Relaxed structures: CdHgZnS3

One point defect at a time was put into strained CdHgZnS3: S vacancy (next to 3 Cd and 1 Hg); Hg-on-Zn antisite. The perfect cell has 24 atoms. Its lattice was held, and the atoms relaxed.

CdHgZnS3 (P3m1), under +2% of biaxial strain in the (0001) plane (on the ordered crystal's own axes), relaxed in PBEsol (SIESTA):
{"group": "P3m1", "cell": {"a": 4.17, "c": 9.451}, "sites": [["Cd", "1b", "1/3", "2/3", 0.671], ["Hg", "1c", "2/3", "1/3", 0.3191], ["S", "1a", 0, 0, 0.2388], ["S", "1b", "1/3", "2/3", 0.9385], ["S", "1c", "2/3", "1/3", 0.5889], ["Zn", "1a", 0, 0, 0.9938]]}

A neutral S vacancy (next to 3 Cd and 1 Hg) in CdHgZnS3 (P3m1), under +2% of biaxial strain in the (0001) plane (on the ordered crystal's own axes), 24-atom cell, relaxed in PBEsol (SIESTA):
{"group": "P3m1", "cell": {"a": 8.34, "c": 9.451}, "sites": [["Cd", "1c", "2/3", "1/3", 0.3145], ["Cd", "3d", 0.1646, 0.3292, 0.3465], ["Hg", "1b", "1/3", "2/3", 0.5524], ["Hg", "3d", 0.3495, 0.1747, 0.7062], ["S", "1a", 0, 0, 0.7686], ["S", "1c", "2/3", "1/3", 0.0456], ["S", "3d", 0.0305, 0.5152, 0.7487], ["S", "3d", 0.1695, 0.3389, 0.0765], ["S", "3d", 0.3417, 0.1708, 0.4228], ["Zn", "1a", 0, 0, 0.0125], ["Zn", "3d", 0.0111, 0.5056, 0.9966]]}

A neutral Hg-on-Zn antisite in CdHgZnS3 (P3m1), under +2% of biaxial strain in the (0001) plane (on the ordered crystal's own axes), 24-atom cell, relaxed in PBE (VASP):
{"group": "P3m1", "cell": {"a": 8.34, "c": 9.941}, "sites": [["Cd", "1a", 0, 0, 0.321], ["Cd", "3d", 0.5021, 0.0043, 0.3303], ["Hg", "1b", "1/3", "2/3", 0.0082], ["Hg", "1c", "2/3", "1/3", 0.6824], ["Hg", "3d", 0.1648, 0.3297, 0.669], ["S", "1a", 0, 0, 0.0639], ["S", "1b", "1/3", "2/3", 0.7485], ["S", "1c", "2/3", "1/3", 0.4231], ["S", "3d", 0.1658, 0.3317, 0.4103], ["S", "3d", 0.3309, 0.1654, 0.7664], ["S", "3d", 0.5101, 0.0202, 0.0726], ["Zn", "3d", 0.3336, 0.1668, 0.0022]]}

A neutral Hg-on-Zn antisite in CdHgZnS3 (P3m1), under +2% of biaxial strain in the (0001) plane (on the ordered crystal's own axes), 24-atom cell, relaxed in PBEsol (SIESTA):
{"group": "P3m1", "cell": {"a": 8.34, "c": 9.451}, "sites": [["Cd", "1c", "2/3", "1/3", 0.3254], ["Cd", "3d", 0.1702, 0.3405, 0.3325], ["Hg", "1a", 0, 0, 0.0242], ["Hg", "1b", "1/3", "2/3", 0.6965], ["Hg", "3d", 0.3319, 0.1659, 0.6736], ["S", "1a", 0, 0, 0.7512], ["S", "1b", "1/3", "2/3", 0.4238], ["S", "1c", "2/3", "1/3", 0.0587], ["S", "3d", 0.1765, 0.353, 0.0657], ["S", "3d", 0.3333, "1/6", 0.4046], ["S", "3d", 0.5022, 0.0045, 0.7594], ["Zn", "3d", 0.5007, 0.0014, 0.0043]]}
